Relaxed structures: In4Te2SeS

One point defect at a time was put into In4Te2SeS: S vacancy; Te vacancy (site 1 of 2). The perfect cell has 32 atoms. Its lattice was held, and the atoms relaxed.

In4Te2SeS (P3m1), relaxed in PBE+D3(BJ):
{"group": "P3m1", "cell": {"a": 4.161, "c": 16.77}, "sites": [["In", "1a", 0, 0, 0.4211], ["In", "1a", 0, 0, 0.5885], ["In", "1b", "1/3", "2/3", 0.081], ["In", "1b", "1/3", "2/3", 0.9155], ["S", "1c", "2/3", "1/3", 0.6483], ["Se", "1c", "2/3", "1/3", 0.3488], ["Te", "1a", 0, 0, 0.1693], ["Te", "1a", 0, 0, 0.8276]]}

A neutral S vacancy in In4Te2SeS (P3m1), 32-atom cell, relaxed in PBE+D3(BJ):
{"group": "P3m1", "cell": {"a": 8.322, "c": 16.77}, "sites": [["In", "1b", "1/3", "2/3", 0.0971], ["In", "1b", "1/3", "2/3", 0.9286], ["In", "1c", "2/3", "1/3", 0.4064], ["In", "1c", "2/3", "1/3", 0.5727], ["In", "3d", 0.1528, 0.3056, 0.4], ["In", "3d", 0.1622, 0.3245, 0.572], ["In", "3d", 0.333, 0.1665, 0.923], ["In", "3d", 0.3336, 0.1668, 0.0888], ["S", "3d", 0.0004, 0.5002, 0.3497], ["Se", "1a", 0, 0, 0.6526], ["Se", "3d", 0.0022, 0.5011, 0.6429], ["Te", "1c", "2/3", "1/3", 0.1766], ["Te", "1c", "2/3", "1/3", 0.8347], ["Te", "3d", 0.1628, 0.3257, 0.1808], ["Te", "3d", 0.1686, 0.3372, 0.8363]]}

A neutral Te vacancy (site 1 of 2) in In4Te2SeS (P3m1), 32-atom cell, relaxed in PBE+D3(BJ):
{"group": "P3m1", "cell": {"a": 8.322, "c": 16.77}, "sites": [["In", "1a", 0, 0, 0.4112], ["In", "1a", 0, 0, 0.5788], ["In", "1c", "2/3", "1/3", 0.0877], ["In", "1c", "2/3", "1/3", 0.9227], ["In", "3d", 0.1417, 0.2833, 0.0904], ["In", "3d", 0.1603, 0.3207, 0.922], ["In", "3d", 0.5008, 0.0016, 0.5762], ["In", "3d", 0.501, 0.002, 0.4082], ["S", "1b", "1/3", "2/3", 0.351], ["S", "3d", 0.3298, 0.1649, 0.3478], ["Se", "1b", "1/3", "2/3", 0.6477], ["Se", "3d", 0.3347, 0.1673, 0.65], ["Te", "1a", 0, 0, 0.8238], ["Te", "3d", 0.0027, 0.5013, 0.8366], ["Te", "3d", 0.0057, 0.5029, 0.1702]]}
